Computed properties of Au2Cu3 (I4/mmm)

The starting structure is a calculated one from the Alexandria database (agm003194943).

How was it computed?
VASP relaxed the cell in r2SCAN, with PBE PAW potentials (Cu, Au), a 500 eV cutoff, Gaussian smearing of 0.1 eV. A copy was also relaxed with PBEsol (Quantum ESPRESSO) and the machine-learned potential PET-OMat-S.

Computing times, on virtual CPUs of a shared Intel Xeon server
Method | k-points | One run
r2SCAN (VASP) | 11×11×11 | not given
r2SCAN (GPAW) | 11×11×11 | 7.6 min on 8 CPUs
PBEsol (Quantum ESPRESSO) | 11×11×11 | not given
rMS-RPBEl (VASP) | 11×11×11 | not given
PET-OMat-S | n/a | under 1 s on 1 CPU
One run is the wall time to compute the 5-atom cell from scratch, at fixed geometry with those k-points, plus any analysis of its bands, orbitals and charges, which differs between methods.

The density of states is a broadened average over interpolated bands, and can be 20% or more from the value at the Fermi level itself.

Where are the atoms?
data_Au2Cu3
_symmetry_space_group_name_H-M 'I4/mmm'
_symmetry_Int_Tables_number 139
_cell_length_a 3.104
_cell_length_b 3.104
_cell_length_c 14.473
_cell_angle_alpha 90
_cell_angle_beta 90
_cell_angle_gamma 90
loop_
_atom_site_label
_atom_site_fract_x
_atom_site_fract_y
_atom_site_fract_z
Cu1 0 0 0
Cu2 0 0 0.2076
Au1 0 0 0.3962

What does the calculation predict?
Formation energy (eV/atom): r2SCAN gives −0.040, PBEsol gives −0.035, PET-OMat-S gives −0.046
Volume per atom (Å³): r2SCAN gives 13.94, PBEsol gives 13.59, PET-OMat-S gives 14.29
Density of states at E_F (states/eV per atom): r2SCAN gives 0.29, PBEsol gives 0.30

It has no band gap in r2SCAN. The force field EAM has no result, as it relaxes the parent to another structure.

What is known of its stability?
At 0 K, PET-OMat-S finds almost no stiffness against one strain.